Crystal record: Zn6SSe4Te (P3m1)

Zn6SSe4Te was derived from Cd6SSe4Te (P3m1; itself made from CdSe by substitution) by replacing Cd by Zn.

How was it computed?
Our DFT code relaxed the cell in PBE, with our DFT code's soft PAW datasets, plane waves to 420 eV, Gaussian smearing of 0.02 eV. That geometry also served for the hybrid HSE03 (our DFT code). A copy was also relaxed with the machine-learned potential MACE-MPA-0.

Computing times, on virtual CPUs of a shared Intel Xeon (Granite Rapids) server
Method | k-points | One run
PBE (our DFT code) | 7×7×1 | 83 s on 1 CPU
r2SCAN (GPAW) | 7×7×1 | not given
HSE03 (our DFT code) | 4×4×1 | 6.1 min on 1 CPU
MACE-MPA-0 | n/a | under 1 s on 1 CPU
One run is the wall time to compute the 12-atom cell from scratch, at fixed geometry with those k-points, plus any analysis of its bands, orbitals and charges, which differs between methods.

Spin-orbit coupling is left out of the properties listed below, though the crystal holds Te. The formation energy's elemental references include the S8 molecule.

Where are the atoms?
The crystal is trigonal (P3m1). Its primitive cell in POSCAR format:
Zn6SSe4Te
1.0
2.0347 3.5241 0
-4.0693 0 0
0 0 20.0409
S Se Zn Te
1 4 6 1
Direct
0.6667 0.3333 0.1257
0.3333 0.6667 0.284
0.6667 0.3333 0.4493
0.3333 0.6667 0.966
0.6667 0.3333 0.8008
0.3333 0.6667 0.1597
0.6667 0.3333 0.3251
0.3333 0.6667 0.4906
0.6667 0.3333 0.6775
0.3333 0.6667 0.8419
0.6667 0.3333 0.0077
0.3333 0.6667 0.6236

What does the calculation predict?
Property | PBE | HSE03 | MACE-MPA-0
Band gap (eV) | 0.34 | 1.13 | n/a
Formation energy (eV/atom) | −0.657 | n/a | −0.676
Volume per atom (Å³) | 23.95 | n/a | 24.12
Bulk modulus (GPa) | 55 | n/a | 55

In PBE the gap is direct; the valence edge is mainly Te p; the conduction edge is mainly Zn s.

What is known of its stability?
At 0 K, PBE finds no imaginary vibration at the zone centre.